Orthorhombic Pb5ZrMn4O15 from first principles

The starting structure is that of Pb5HfTi4O15 (Pmm2), with Ti replaced by Mn, and Hf replaced by Zr.

VASP relaxed the atoms and the lattice in PBE+U, with PBE PAW potentials (O, Mn_pv, Zr_sv, Pb_d), a 520 eV cutoff, Gaussian smearing of 0.05 eV, U = 3.9 eV on Mn d and 6×1×5 k-points along the computed cell's own vectors. r2SCAN was run once at that geometry, with no U, from the same starting spins. The spins are collinear and spin–orbit coupling is left out, so no moment has an orbital part. An atom's moment is the part within a sphere round it, so the atoms' moments needn't add up to the cell's. In a test, such moments on V to Ni lay typically 0.2 to 0.4 μB from measured ordered moments. In a test, a search of spin orders like the one below ended with antiparallel spins for three in four known antiferromagnets, and with parallel ones for seven in eight ferromagnets.

Computing times, on virtual CPUs of a shared Intel Xeon server
Method | k-points | Work | Runs | Total CPU time
PBE+U (VASP) | 6×1×5 | 1 cell of 25 atoms, relaxed | 6 | 3.6 h
r2SCAN (VASP) | 6×1×5 | 1 cell of 25 atoms, fixed geometry | 1 | 64 min
A total includes any relaxation, mostly from another method's geometry, and further runs for band edges, spin states, other properties or references, whose cells and meshes can differ.

In a metal, r2SCAN tends to overstate moments. The PBE+U formation energy is against the pure elements, each relaxed by the same method but with no U on Mn. It includes the fitted corrections of Wang et al. (2021) that the Materials Project uses: −0.687 eV for each O and −1.668 eV for each Mn. In a test on known compounds, such values lay typically 0.05 eV per atom from measured enthalpies, and over 0.18 in one case of ten. It doesn't show whether the crystal is stable against other compounds.

The crystal is orthorhombic (Pmm2). Its 25-atom cell in extended XYZ format, in Å:
25
Lattice="3.8979 0 0 0 19.3616 0 0 0 4.3747" pbc="T T T"
O 1.949 0 0.33
O 1.949 3.99 0.498
O 1.949 7.795 0.5
O 1.949 11.567 0.5
O 1.949 15.371 0.498
O 0 0 2.788
O 0 3.997 2.678
O 0 7.787 2.664
O 0 11.574 2.664
O 0 15.365 2.678
O 1.949 17.245 2.628
O 1.949 2.116 2.628
O 1.949 5.901 2.679
O 1.949 9.681 2.69
O 1.949 13.461 2.679
Mn 1.949 4 2.326
Mn 1.949 7.788 2.319
Mn 1.949 11.573 2.319
Mn 1.949 15.361 2.326
Zr 1.949 0 2.294
Pb 0 17.246 4.294
Pb 0 2.116 4.294
Pb 0 5.899 4.327
Pb 0 9.681 4.324
Pb 0 13.462 4.327

Spin moments in μB, in the same order of atoms:
PBE+U: −0.02 −0.12 −0.13 −0.13 −0.12 −0.01 −0.12 −0.13 −0.13 −0.12 −0.04 −0.04 −0.10 −0.10 −0.10 3.33 3.33 3.33 3.33 0.00 0.00 0.00 0.00 −0.01 0.00
r2SCAN: 0.00 0.01 0.02 0.02 0.01 0.00 −0.04 −0.04 −0.04 −0.04 0.01 0.01 −0.01 −0.01 −0.01 2.93 2.94 2.94 2.93 0.01 0.01 0.01 0.01 0.01 0.01

Net spin moment of the 25-atom cell: PBE+U gives 12.08 μB, r2SCAN gives 12.05 μB
Formation energy: PBE+U gives −1.857 eV/atom
Volume: PBE+U gives 13.21 Å³ per atom

In PBE+U the state given has parallel spins, and no gap or one of under 0.1 eV. Its spins started with sizes of 5 μB on Mn. The crystal was first relaxed from a start with parallel spins, and two other patterns of signs were then tried at that geometry. The first state is the one given. The nearest other had antiparallel spins that don't cancel, with a net moment of 5.96 μB for this cell, and lay 19 meV per atom of Mn above it. An order that wasn't tried may lie lower. The relaxation kept the symmetry of the atoms and their starting spins. Any distortions of under 0.02 Å were then averaged out.